Relaxed structures: KVSe2

In KVSe2, every Se atom was replaced by S or Te. Each began in the structure of KVSe2, and the atoms and the lattice relaxed within its symmetry.

KVS2 (R3m), held on the lattice of KVSe2, spin-polarized, relaxed in PBEsol (GPAW):
{"group": "R3m", "cell": {"a": 3.777, "c": 22.225}, "sites": [["K", "3a", 0, 0, 0.8172], ["S", "3a", 0, 0, 0.3768], ["S", "3a", 0, 0, 0.5969], ["V", "3a", 0, 0, 0.9871]]}
